Computed properties of Pd3Bi2CuSn2 (Pmm2)

This crystal was derived from Pd3Ag2CuSn2 (Pmm2; itself made from Ag3Sn by substitution) by replacing Ag by Bi.

How was it computed?
Structure relaxed by PBEsol in a DFT program. Relaxed separately: the machine-learned potential MACE-MPA-0 and r2SCAN.

Computing times, on virtual CPUs of a shared Intel Xeon (Granite Rapids) server
Method | k-points | One run
PBEsol | 9×7×8 | 3.7 min on 2 CPUs
r2SCAN | 9×7×8 | 2.5 min on 2 CPUs
MACE-MPA-0 | n/a | under 1 s on 1 CPU
One run is the wall time to compute the 8-atom cell from scratch, at fixed geometry with those k-points, plus any analysis of its bands, orbitals and charges, which differs between methods.

The cell's proportions changed by 40% as it relaxed. A machine-learned potential finds that this structure, once disturbed, distorts and gains at least 60 meV per atom. The density of states is a broadened average over interpolated bands, and can be 20% or more from the value at the Fermi level itself.

What does the calculation predict?
Method | Formation energy (eV/atom) | Volume per atom (Å³) | Density of states at E_F (states/eV per atom)
PBEsol | −0.144 | 20.66 | 0.46
MACE-MPA-0 | −0.162 | 21.75 | n/a
r2SCAN | −0.083 | 21.29 | 0.43

It has no band gap in PBEsol.

What is known of its stability?
At 0 K, MACE-MPA-0 finds almost no stiffness against one strain.

Where are the atoms?
The crystal is orthorhombic (Pmm2). Its primitive cell in JSON:
{"lattice_angstrom": [[4.0453, 0.0, 0.0], [0.0, 6.8326, 0.0], [0.0, 0.0, 5.9796]], "species": ["Cu", "Pd", "Pd", "Pd", "Bi", "Bi", "Sn", "Sn"], "fractional": [[0.5, 0.0, 0.678], [0.0, 0.5, 0.2392], [0.5, 0.2096, 0.2153], [0.5, 0.7904, 0.2153], [0.0, 0.2525, 0.8726], [0.0, 0.7475, 0.8726], [0.0, 0.0, 0.3788], [0.5, 0.5, 0.5282]]}